Crystal record: In2Ga4ScAlO12 (P1)

In2Ga4ScAlO12 was built from InGa2AlO6 (Cm; itself made from Ga2O3 by substitution) by replacing 50% of the Al by Sc in an ordered pattern.

Method
The DFT code relaxed the cell in PBEsol, with the DFT code's soft PAW datasets, plane waves to 420 eV, Gaussian smearing of 0.02 eV. That geometry also served for the hybrid PBE0+D3(BJ)-ATM.

Computing times, on virtual CPUs of a shared Intel Xeon (Granite Rapids) server
Method | k-points | One run
PBEsol | 4×4×4 | 3.8 min on 1 CPU
r2SCAN | 4×4×4 | 2.7 min on 1 CPU
PBE0+D3(BJ)-ATM | 2×2×2 | 3.7 min on 1 CPU
One run is the wall time to compute the 20-atom cell from scratch, at fixed geometry with those k-points, plus any analysis of its bands, orbitals and charges, which differs between methods.

Structure
The crystal is triclinic (P1). Its primitive cell in extended XYZ format, in Å:
20
Lattice="0.0007 -6.2217 -0.0043 5.9864 -1.5563 -0.1775 -1.5095 -3.1068 6.0548" pbc="T T T"
O 5.487 -6.321 1.273
O -0.337 -1.48 1.443
O -0.968 -4.671 4.574
O -0.976 -7.76 4.701
O 1.167 -6.288 3.292
O 1.121 -3.033 3.285
O 3.321 -4.637 2.715
O 3.155 -7.793 2.688
O 2.514 -4.674 4.998
O 2.581 -7.76 5.086
O 2.049 -6.322 0.655
O 2.035 -3.004 0.658
Sc 1.376 -4.676 1.868
Al 1.354 -7.759 2.022
Ga 3.114 -6.225 3.975
Ga 3.098 -9.32 4.003
Ga 0.06 -6.203 4.852
Ga 0.03 -3.116 4.865
In 4.438 -4.639 1.014
In 4.169 -7.831 0.932

Properties
Band gap (eV): PBEsol gives 2.16, PBE0+D3(BJ)-ATM gives 4.62
Formation energy (eV/atom): PBEsol gives −2.107
Volume per atom (Å³): PBEsol gives 11.20

In PBEsol the gap is direct in this ordered cell; the valence edge is mainly O p; the conduction edge is mainly O s and Ga s.

Stability
At 0 K, the machine-learned potential MACE-MPA-0 finds no imaginary vibration at the zone centre. Its PBEsol energy of mixing from InGa2AlO6 and InGa2ScO6 in the Cm structure is +6 meV/atom.